Relaxed structures: AgAlTe2

In AgAlTe2, one Ag atom in 8 was replaced by V, Ga or As. All runs used one cell of 32 atoms, in which the atoms and the lattice relaxed.

V substituting for Ag in AgAlTe2 (I-42d), 1 in 8, spin-polarized, relaxed in HSE06:
{"group": "I-4", "cell": {"a": 9.069, "c": 23.972}, "sites": [["Ag", "2a", 0, 0, 0], ["Ag", "2b", 0, 0, 0.5], ["Ag", "2c", 0, 0.5, 0.25], ["Ag", "8g", 0.2466, 0.7483, 0.6258], ["Al", "4e", 0, 0, 0.2489], ["Al", "4f", 0, 0.5, 0.0005], ["Al", "8g", 0.2497, 0.75, 0.3747], ["Te", "8g", 0.011, 0.7387, 0.437], ["Te", "8g", 0.0112, 0.2386, 0.187], ["Te", "8g", 0.0125, 0.7374, 0.9376], ["Te", "8g", 0.0135, 0.2387, 0.6895], ["V", "2d", 0, 0.5, 0.75]]}

V substituting for Ag in AgAlTe2 (I-42d), 1 in 8, spin-polarized, relaxed in PBEsol:
{"group": "I-4", "cell": {"a": 8.901, "c": 24.129}, "sites": [["Ag", "2a", 0, 0, 0], ["Ag", "2b", 0, 0, 0.5], ["Ag", "2c", 0, 0.5, 0.25], ["Ag", "8g", 0.2475, 0.2523, 0.8742], ["Al", "4e", 0, 0, 0.2486], ["Al", "4f", 0, 0.5, 0.001], ["Al", "8g", 0.2493, 0.2506, 0.625], ["Te", "8g", 0.0064, 0.7434, 0.4367], ["Te", "8g", 0.008, 0.7414, 0.9379], ["Te", "8g", 0.008, 0.2429, 0.187], ["Te", "8g", 0.0081, 0.2453, 0.6896], ["V", "2d", 0, 0.5, 0.75]]}

V substituting for Ag in AgAlTe2 (I-42d), 1 in 8, spin-polarized, relaxed in r2SCAN:
{"group": "I-4", "cell": {"a": 9.058, "c": 23.962}, "sites": [["Ag", "2a", 0, 0, 0], ["Ag", "2b", 0, 0, 0.5], ["Ag", "2c", 0, 0.5, 0.25], ["Ag", "8g", 0.2463, 0.748, 0.6257], ["Al", "4e", 0, 0, 0.2488], ["Al", "4f", 0, 0.5, 0.0007], ["Al", "8g", 0.2499, 0.7499, 0.3747], ["Te", "8g", 0.0099, 0.7398, 0.4369], ["Te", "8g", 0.0102, 0.2395, 0.187], ["Te", "8g", 0.0116, 0.7383, 0.9377], ["Te", "8g", 0.0125, 0.2408, 0.6898], ["V", "2d", 0, 0.5, 0.75]]}

Ga substituting for Ag in AgAlTe2 (I-42d), 1 in 8, relaxed in HSE06:
{"group": "I-4", "cell": {"a": 9.145, "c": 24.054}, "sites": [["Ag", "2a", 0, 0, 0], ["Ag", "2b", 0, 0, 0.5], ["Ag", "2c", 0, 0.5, 0.25], ["Ag", "8g", 0.2451, 0.75, 0.1242], ["Al", "4e", 0, 0, 0.2511], ["Al", "4f", 0, 0.5, 0.5023], ["Al", "8g", 0.2453, 0.2543, 0.1235], ["Ga", "2d", 0, 0.5, 0.75], ["Te", "8g", 0.0106, 0.7347, 0.4394], ["Te", "8g", 0.0127, 0.2374, 0.1883], ["Te", "8g", 0.0136, 0.7393, 0.9367], ["Te", "8g", 0.0142, 0.2241, 0.6819]]}

Ga substituting for Ag in AgAlTe2 (I-42d), 1 in 8, relaxed in PBEsol:
{"group": "I-4", "cell": {"a": 8.981, "c": 24.13}, "sites": [["Ag", "2a", 0, 0, 0], ["Ag", "2b", 0, 0, 0.5], ["Ag", "2c", 0, 0.5, 0.25], ["Ag", "8g", 0.2455, 0.7504, 0.1245], ["Al", "4e", 0, 0, 0.2511], ["Al", "4f", 0, 0.5, 0.5025], ["Al", "8g", 0.2445, 0.2552, 0.1232], ["Ga", "2d", 0, 0.5, 0.75], ["Te", "8g", 0.0053, 0.7388, 0.4395], ["Te", "8g", 0.0083, 0.2417, 0.1884], ["Te", "8g", 0.0096, 0.744, 0.9367], ["Te", "8g", 0.0109, 0.2287, 0.682]]}

Ga substituting for Ag in AgAlTe2 (I-42d), 1 in 8, relaxed in r2SCAN:
{"group": "I-4", "cell": {"a": 9.129, "c": 24.035}, "sites": [["Ag", "2a", 0, 0, 0], ["Ag", "2b", 0, 0, 0.5], ["Ag", "2c", 0, 0.5, 0.25], ["Ag", "8g", 0.2452, 0.7498, 0.1243], ["Al", "4e", 0, 0, 0.2511], ["Al", "4f", 0, 0.5, 0.5023], ["Al", "8g", 0.2455, 0.2542, 0.1235], ["Ga", "2d", 0, 0.5, 0.75], ["Te", "8g", 0.0097, 0.7357, 0.4394], ["Te", "8g", 0.0117, 0.2384, 0.1883], ["Te", "8g", 0.0125, 0.7404, 0.9367], ["Te", "8g", 0.0131, 0.2258, 0.6822]]}

As substituting for Ag in AgAlTe2 (I-42d), 1 in 8, relaxed in HSE06:
32
Lattice="6.3608 -6.4587 -0.0616 -6.4087 -6.5069 0.0297 0.109 6.4528 -12.0152" pbc="T T T"
Ag 0.224 -0.007 -11.985
Te -1.7 -5.082 -10.582
Te -1.6 1.65 -10.571
Te -4.498 -1.669 -10.467
Te 1.813 -1.749 -10.504
Al 3.166 -0.089 -9.057
Al -3.132 0.128 -9.105
Ag 0.042 3.314 -8.99
As -0.659 -3.623 -8.583
Te 1.453 -5 -7.63
Te 1.623 1.457 -7.571
Te 4.816 -1.439 -7.519
Te -1.954 -1.093 -7.164
Ag -2.368 -4.016 -6.695
Ag 3.142 -3.233 -6.116
Al -0.001 0.138 -5.974
Al 0.026 -6.545 -5.932
Te 1.535 -8.227 -4.641
Te 1.426 -1.598 -4.572
Te 4.918 -4.739 -4.507
Te -1.371 -4.981 -4.34
Ag 3.112 -6.471 -3.138
Al -0.014 -9.602 -3.046
Al 0.041 -3.204 -3.005
Ag -3.314 -6.528 -2.94
Te -1.577 -8.182 -1.46
Te 1.661 -4.656 -1.504
Te -4.781 -4.63 -1.489
Te -1.564 -1.722 -1.544
Al 3.201 -9.613 -0.077
Ag -6.247 -6.54 -0.073
Al -3.149 -9.678 -0.003

As substituting for Ag in AgAlTe2 (I-42d), 1 in 8, relaxed in PBEsol:
32
Lattice="6.2723 -6.3129 -0.0664 -6.313 -6.3536 0.0416 0.1198 6.3104 -12.0461" pbc="T T T"
Ag 0.285 -0.043 -11.999
Te -1.629 -4.962 -10.627
Te -1.474 1.609 -10.616
Te 1.754 -1.77 -10.484
Te -4.458 -1.62 -10.488
Al 3.119 -0.059 -9.078
Al -3.054 0.154 -9.13
Ag 0.048 3.265 -9.031
As -0.674 -3.45 -8.571
Te 1.506 -4.794 -7.633
Te 4.772 -1.421 -7.551
Te 1.581 1.485 -7.578
Te -1.996 -1.116 -7.129
Ag -2.269 -4.056 -6.732
Ag 3.155 -3.135 -6.13
Al 0.063 -6.352 -5.955
Al -0.011 0.131 -5.981
Te 1.573 -8.079 -4.696
Te 1.459 -1.573 -4.594
Te 4.787 -4.646 -4.503
Te -1.402 -4.885 -4.325
Ag 3.03 -6.346 -3.164
Al -0.016 -9.357 -3.056
Al 0.037 -3.122 -3.004
Ag -3.292 -6.383 -2.929
Te -1.542 -1.602 -1.552
Te -1.551 -7.923 -1.458
Te 1.631 -4.616 -1.516
Te -4.713 -4.548 -1.485
Al 3.181 -9.384 -0.076
Al -3.1 -9.457 -0.011
Ag -6.152 -6.369 -0.044

As substituting for Ag in AgAlTe2 (I-42d), 1 in 8, relaxed in r2SCAN:
32
Lattice="6.3526 -6.4404 -0.0569 -6.4092 -6.4971 0.0282 0.1074 6.4418 -12.0151" pbc="T T T"
Ag 0.235 -0.006 -11.989
Te -1.703 -5.079 -10.601
Te -1.586 1.645 -10.577
Te -4.509 -1.668 -10.459
Te 1.792 -1.747 -10.494
Al 3.156 -0.079 -9.058
Al -3.132 0.136 -9.104
Ag 0.031 3.311 -8.993
As -0.683 -3.595 -8.578
Te 1.465 -4.96 -7.613
Te 1.618 1.477 -7.564
Te 4.81 -1.433 -7.515
Te -1.953 -1.1 -7.164
Ag -2.354 -4.031 -6.702
Ag 3.159 -3.225 -6.11
Al 0 0.144 -5.972
Al 0.024 -6.522 -5.929
Te 1.534 -8.22 -4.646
Te 1.431 -1.599 -4.578
Te 4.896 -4.731 -4.488
Te -1.396 -4.977 -4.328
Ag 3.079 -6.462 -3.141
Al -0.025 -9.578 -3.039
Al 0.029 -3.194 -3.006
Ag -3.337 -6.529 -2.934
Te -1.584 -8.147 -1.455
Te 1.653 -4.651 -1.507
Te -4.782 -4.629 -1.487
Te -1.57 -1.698 -1.547
Al 3.197 -9.587 -0.072
Ag -6.236 -6.54 -0.08
Al -3.154 -9.66 -0.005
